Crystal record: Sr2ZrSi2O8 (P4bm)

Sr2ZrSi2O8 was modelled from Sr2TiSi2O8 (P4bm) by replacing Ti by Zr.

GPAW relaxed the cell in PBE, with GPAW's PBE PAW data sets, plane waves to 800 eV, Gaussian smearing of 0.02 eV. That geometry also served for r2SCAN (VASP). A copy was also relaxed with the machine-learned potential SevenNet-l3i5.

Computing times, on virtual CPUs of a shared server
Method | k-points | One run
PBE (GPAW) | 3×3×4 | 4.5 min on 8 CPUs
r2SCAN (VASP) | 3×3×4 | not given
SevenNet-l3i5 | n/a | 2 s on 1 CPU
One run is the wall time to compute the 26-atom cell from scratch, at fixed geometry with those k-points, plus any analysis of its bands, orbitals and charges, which differs between methods.

A machine-learned potential finds that this structure, once disturbed, distorts and gains at least 13 meV per atom.

Tetragonal, P4bm (No. 100), with a = 8.730 Å, c = 5.093 Å
O 2b (0, 1/2, 0.658), 4c (0.129, 0.371, 0.218), 8d (0.078, 0.213, 0.681), 2a (0, 0, 0.190)
Si 4c (0.127, 0.373, 0.534)
Zr 2a (0, 0, 0.554)
Sr 4c (0.323, 0.177, 0.994)

Sr has 8 O at 2.66 to 2.93 Å; Zr has 5 O at 1.85 to 2.08 Å; Si has 4 O at 1.61 to 1.68 Å.

At 0 K, SevenNet-l3i5 finds it unstable, with imaginary vibration at the zone centre (down to 49i cm⁻¹).

Property | PBE | SevenNet-l3i5 | r2SCAN
Band gap (eV) | 3.95 | n/a | 4.40
Formation energy (eV/atom) | −2.982 | −3.004 | n/a
Volume per atom (Å³) | 14.93 | 14.89 | n/a
Harmonic-mean electron mass (m_e) | 0.489 | n/a | 0.502

In PBE the gap is indirect; the valence edge is mainly O p. The force field rigid-ion Morse has no result, as it relaxes the crystal to another structure.